Relaxed structures: CuSe2

Films of CuSe2 with (100) faces were cut to different thicknesses. Each has the bulk's composition, and bare surfaces. The in-plane lattice was held at the bulk's, and all atoms relaxed.

The (100) surface of CuSe2 (Pnnm), 7.5 Å film, relaxed in PBEsol (GPAW):
9
Lattice="6.1069 0 0 0 3.7269 0 0 0 19.8693" pbc="T T F"
Se 2.193 0 6.493
Cu 0.112 0 7.712
Se 3.771 0 8.235
Se 0.737 1.863 9.012
Cu 3.053 1.863 9.935
Se 5.369 1.863 10.857
Se 2.336 0 11.634
Cu 5.995 0 12.158
Se 3.914 0 13.376

The (100) surface of CuSe2 (Pnnm), 10.0 Å film, relaxed in PBEsol (GPAW):
12
Lattice="6.1069 0 0 0 3.7269 0 0 0 22.3619" pbc="T T F"
Se 2.152 0 6.528
Cu 0.105 0 7.758
Se 3.779 0 8.228
Se 0.71 1.863 9.075
Cu 3.131 1.863 9.867
Se 5.39 1.863 10.965
Se 2.337 0 11.397
Cu 0.077 0 12.495
Se 3.764 0 13.287
Se 0.726 1.863 14.134
Cu 3.159 1.863 14.604
Se 5.205 1.863 15.834

The (100) surface of CuSe2 (Pnnm), 12.5 Å film, relaxed in PBEsol (GPAW):
15
Lattice="6.1069 0 0 0 3.7269 0 0 0 24.8546" pbc="T T F"
Se 2.15 0 6.515
Cu 0.119 0 7.765
Se 3.779 0 8.219
Se 0.725 1.863 9.083
Cu 3.131 1.863 9.861
Se 5.368 1.863 10.936
Se 2.374 0 11.456
Cu 0 0 12.427
Se 3.733 0 13.399
Se 0.739 1.863 13.918
Cu 2.976 1.863 14.994
Se 5.381 1.863 15.771
Se 2.328 0 16.636
Cu 5.988 0 17.09
Se 3.957 0 18.34

The (100) surface of CuSe2 (Pnnm), 15.0 Å film, relaxed in PBEsol (GPAW):
18
Lattice="6.1069 0 0 0 3.7269 0 0 0 27.3472" pbc="T T F"
Se 2.152 0 6.512
Cu 0.111 0 7.763
Se 3.773 0 8.223
Se 0.727 1.863 9.076
Cu 3.127 1.863 9.864
Se 5.372 1.863 10.928
Se 2.359 0 11.464
Cu 0 0 12.43
Se 3.752 0 13.379
Se 0.698 1.863 13.968
Cu 3.054 1.863 14.917
Se 5.413 1.863 15.883
Se 2.319 0 16.419
Cu 0.073 0 17.483
Se 3.78 0 18.272
Se 0.719 1.863 19.124
Cu 3.165 1.863 19.584
Se 5.206 1.863 20.835
